Crystal record: Cu2ZnV3O8 (C2/m)

The starting structure is that of Li2MgMn3O8 (R-3m), with Mn replaced by V, Li replaced by Cu, and Mg replaced by Zn.

Method
VASP relaxed the atoms and the lattice in PBE+U, with PBE PAW potentials (O, V_pv, Cu, Zn), a 520 eV cutoff, Gaussian smearing of 0.05 eV, U = 3.25 eV on V d and 5×5×5 k-points along the computed cell's own vectors. r2SCAN was run once at that geometry, with no U, from the same starting spins. The spins are collinear and spin–orbit coupling is left out, so no moment has an orbital part. An atom's moment is the part within a sphere round it, so the atoms' moments needn't add up to the cell's. In a test, such moments on V to Ni lay typically 0.2 to 0.4 μB from measured ordered moments. In a test, a search of spin orders like the one below ended with antiparallel spins for three in four known antiferromagnets, and with parallel ones for seven in eight ferromagnets.

Computing times, on virtual CPUs of a shared server
Method | k-points | Work | Runs | Total CPU time
PBE+U (VASP) | 5×5×5 | 1 cell of 14 atoms, relaxed | 11 | 14 h
r2SCAN (VASP) | 5×5×5 | 1 cell of 14 atoms, fixed geometry | 1 | 46 min
A total includes any relaxation, mostly from another method's geometry, and further runs for band edges, spin states, other properties or references, whose cells and meshes can differ.

A machine-learned potential finds that the relaxed structure, once disturbed, distorts and gains about 7 meV per atom or more. In a metal, r2SCAN tends to overstate moments. The PBE+U formation energy is against the pure elements, each relaxed by the same method but with no U on V. It includes the fitted corrections of Wang et al. (2021) that the Materials Project uses: −0.687 eV for each O and −1.700 eV for each V. In a test on known compounds, such values lay typically 0.05 eV per atom from measured enthalpies, and over 0.18 in one case of ten. It doesn't show whether the crystal is stable against other compounds.

Structure
The crystal is monoclinic (C2/m). Its 14-atom cell in POSCAR format:
Cu2ZnV3O8
1.0
3.0458 1.678 5.008
-2.9344 1.6942 4.9356
0.0697 -3.4768 5.008
O V Cu Zn
8 3 2 1
Direct
0.2651 0.2521 0.2651
0.253 0.7103 0.253
0.2524 0.2513 0.712
0.712 0.2513 0.2524
0.288 0.7487 0.7476
0.7476 0.7487 0.288
0.747 0.2897 0.747
0.7349 0.7479 0.7349
0 0.5 0.5
0.5 0.5 0
0.5 0 0.5
0.1223 0.1279 0.1223
0.8777 0.8721 0.8777
0.5 0.5 0.5

Spin moments in μB, in the same order of atoms:
PBE+U: −0.01 −0.08 −0.02 −0.02 −0.02 −0.02 −0.08 −0.01 1.35 1.35 −1.02 −0.24 −0.24 0.00
r2SCAN: 0.00 −0.06 0.01 0.01 0.01 0.01 −0.06 0.00 1.22 1.22 −1.07 −0.10 −0.10 0.00

Results
Property | Method and value
Net spin moment of the 14-atom cell | PBE+U gives 1.00 μB, r2SCAN gives 1.15 μB
Formation energy | PBE+U gives −1.920 eV/atom
Volume | PBE+U gives 10.99 Å³ per atom

In PBE+U the state given has antiparallel spins that don't cancel, and no gap or one of under 0.1 eV. Its spins started with sizes of 3 μB on V. The crystal was first relaxed from a start with parallel spins, and two other patterns of signs were then tried at that geometry. The lower lay 3 meV per atom of V below the first state, so it was relaxed in its turn and is the one given. The first had parallel spins, with a net moment of 3.00 μB for this cell. So small a difference leaves the true order open. The relaxation kept the symmetry of the atoms and their starting spins. Any distortions of under 0.02 Å were then averaged out. The crystal started in the space group R-3m and ended in C2/m. That change may belong to this one state at 0 K, and need not be seen in a sample.